Computed properties of AsP7S12 (P1)

This crystal was modelled from As2S3 (P21/c) by replacing 87.5% of the As by P in an ordered pattern.

How was it computed?
The geometry is from r2SCAN+D3(BJ) (our DFT code, 500 eV cutoff). Single-point runs followed with the hybrid HSE06+D3(BJ) (VASP).

Computing times, on virtual CPUs of a shared Intel Xeon server
Method | k-points | One run
r2SCAN+D3(BJ) (our DFT code) | 5×2×2 | 2.7 min on 2 CPUs
r2SCAN+D3(BJ)-ATM (our DFT code) | 5×2×2 | 2.8 min on 1 CPU
HSE06+D3(BJ) (VASP) | 3×1×1 | not given
HISS+SOC (our DFT code) | 3×1×1 | 6.6 min on 2 CPUs
One run is the wall time to compute the 20-atom cell from scratch, at fixed geometry with those k-points, plus any analysis of its bands, orbitals and charges, which differs between methods.

The formation energy's elemental references include orthorhombic P and the S8 molecule.

What does the calculation predict?
Property | Method and value
Band gap (eV) | r2SCAN+D3(BJ) gives 2.35, HSE06+D3(BJ) gives 3.09
Formation energy (eV/atom) | r2SCAN+D3(BJ) gives −0.254
Volume per atom (Å³) | r2SCAN+D3(BJ) gives 22.69

In r2SCAN+D3(BJ) the gap is indirect; the valence edge is mainly S p; the conduction edge is mainly S p and P p.

What is known of its stability?
At 0 K, r2SCAN+D3(BJ) finds no imaginary vibration at the zone centre.

Where are the atoms?
The crystal is triclinic (P1). Its primitive cell in POSCAR format:
AsP7S12
1.0
4.3654 0.0016 0.0022
0.0021 9.5903 -0.0046
-4.2213 -0.0054 10.8364
S P As
12 7 1
Direct
0.0194 0.2074 0.6254
0.9676 0.7953 0.3703
0.978 0.7113 0.8761
0.0175 0.2933 0.1249
0.1894 0.6054 0.6554
0.8078 0.3875 0.3526
0.8064 0.1121 0.8523
0.1882 0.8912 0.1467
0.3584 0.1308 0.4028
0.6603 0.8704 0.5992
0.6365 0.6339 0.0945
0.3571 0.3683 0.9034
0.1081 0.7995 0.7304
0.9046 0.199 0.2717
0.9032 0.301 0.7724
0.087 0.7029 0.2254
0.6212 0.3144 0.4874
0.6193 0.1841 0.9872
0.3766 0.8188 0.0124
0.3934 0.6734 0.5095